Relaxed structures: NiSc

The amount of Pt in strained NiSc was varied, by putting it in place of one Ni atom in cells of 32, 16 and 8 atoms. In each cell the atoms and the lattice normal to the strained plane relaxed.

NiSc (P4/mmm), under +3% of biaxial strain in the (001) plane, relaxed in PBEsol (Quantum ESPRESSO) (doubtful: the k-mesh, or the interpolation on it, may be too coarse):
{"group": "P4/mmm", "cell": {"a": 3.218, "c": 3.029}, "sites": [["Ni", "1a", 0, 0, 0], ["Sc", "1d", 0.5, 0.5, 0.5]]}

NiSc (P4/mmm), under +3% of biaxial strain in the (001) plane, relaxed in WC (GPAW):
{"group": "P4/mmm", "cell": {"a": 3.218, "c": 3.039}, "sites": [["Ni", "1a", 0, 0, 0], ["Sc", "1d", 0.5, 0.5, 0.5]]}

NiSc (P4/mmm), under +3% of biaxial strain in the (001) plane, relaxed in r2SCAN (VASP) (doubtful: the k-mesh, or the interpolation on it, may be too coarse):
{"group": "P4/mmm", "cell": {"a": 3.218, "c": 3.107}, "sites": [["Ni", "1a", 0, 0, 0], ["Sc", "1d", 0.5, 0.5, 0.5]]}

Pt substituting for Ni in NiSc (P4/mmm), under +3% of biaxial strain in the (001) plane, 6.25% Pt, relaxed in PBEsol (Quantum ESPRESSO):
{"group": "I4/mmm", "cell": {"a": 9.102, "c": 12.186}, "sites": [["Ni", "2b", 0, 0, 0.5], ["Ni", "4c", 0, 0.5, 0], ["Ni", "4d", 0, 0.5, 0.25], ["Ni", "4e", 0, 0, 0.2495], ["Ni", "8f", 0.25, 0.25, 0.25], ["Ni", "8h", 0.2498, 0.2498, 0], ["Pt", "2a", 0, 0, 0], ["Sc", "16n", 0, 0.2487, 0.3755], ["Sc", "16n", 0, 0.254, 0.1266]]}

Pt substituting for Ni in NiSc (P4/mmm), under +3% of biaxial strain in the (001) plane, 12.5% Pt, relaxed in PBEsol (Quantum ESPRESSO):
{"group": "I4/mmm", "cell": {"a": 6.436, "c": 12.231}, "sites": [["Ni", "2b", 0, 0, 0.5], ["Ni", "4c", 0, 0.5, 0], ["Ni", "4d", 0, 0.5, 0.25], ["Ni", "4e", 0, 0, 0.2472], ["Pt", "2a", 0, 0, 0], ["Sc", "16m", 0.2464, 0.2464, 0.3735]]}

Pt substituting for Ni in NiSc (P4/mmm), under +3% of biaxial strain in the (001) plane, 25% Pt, relaxed in PBEsol (Quantum ESPRESSO) (doubtful: the k-mesh, or the interpolation on it, may be too coarse):
{"group": "I4/mmm", "cell": {"a": 6.436, "c": 6.222}, "sites": [["Ni", "2b", 0, 0, 0.5], ["Ni", "4c", 0, 0.5, 0], ["Pt", "2a", 0, 0, 0], ["Sc", "8f", 0.25, 0.25, 0.25]]}

Pt substituting for Ni in NiSc (P4/mmm), under +3% of biaxial strain in the (001) plane, 25% Pt, relaxed in r2SCAN (VASP) (doubtful: the k-mesh, or the interpolation on it, may be too coarse):
{"group": "I4/mmm", "cell": {"a": 6.436, "c": 6.342}, "sites": [["Ni", "2b", 0, 0, 0.5], ["Ni", "4c", 0, 0.5, 0], ["Pt", "2a", 0, 0, 0], ["Sc", "8f", 0.25, 0.25, 0.25]]}
